Computed properties of CoPd2RuGe8 (C2)

This crystal was derived from Co3NiGe8 (C2; itself made from CoGe2 by substitution) by replacing 66.7% of the Co by Pd in an ordered pattern, then replacing Ni by Ru.

Structure relaxed by r2SCAN in the program VASP. Relaxed separately: PBEsol (GPAW) and the machine-learned potential PET-OMat-S.

Computing times, on virtual CPUs of a shared Intel Xeon server
Method | k-points | One run
r2SCAN (VASP) | 6×6×6 | not given
r2SCAN (GPAW) | 6×6×6 | 6.2 min on 8 CPUs
PBEsol (GPAW) | 6×6×6 | 2.4 min on 8 CPUs
PET-OMat-S | n/a | under 1 s on 1 CPU
One run is the wall time to compute the 12-atom cell from scratch, at fixed geometry with those k-points, plus any analysis of its bands, orbitals and charges, which differs between methods.

The properties listed below are for a state with no moment on Co. The density of states is a broadened average over interpolated bands, and can be 20% or more from the value at the Fermi level itself.

data_CoPd2RuGe8
_symmetry_space_group_name_H-M 'C2'
_symmetry_Int_Tables_number 5
_cell_length_a 5.859
_cell_length_b 11.408
_cell_length_c 5.791
_cell_angle_alpha 90
_cell_angle_beta 90.17
_cell_angle_gamma 90
loop_
_atom_site_label
_atom_site_fract_x
_atom_site_fract_y
_atom_site_fract_z
Pd1 0 0.3763 0
Co1 0 0.609 0
Pd2 0 0.1283 0.5
Ru1 0 0.8861 0.5
Ge1 0.3466 0.0045 0.6523
Ge2 0.1559 0.0047 0.1512
Ge3 0.2683 0.2452 0.2398
Ge4 0.2282 0.7458 0.2441

Property | r2SCAN | PBEsol | PET-OMat-S
Formation energy (eV/atom) | −0.115 | −0.257 | −0.177
Volume per atom (Å³) | 16.13 | 15.93 | 16.63
Bulk modulus (GPa) | n/a | n/a | 115
Density of states within 0.4 eV of E_F (states/eV per atom) | 0.32 | 0.35 | n/a

It has no band gap in r2SCAN.

At 0 K, PET-OMat-S finds no imaginary vibration at the zone centre.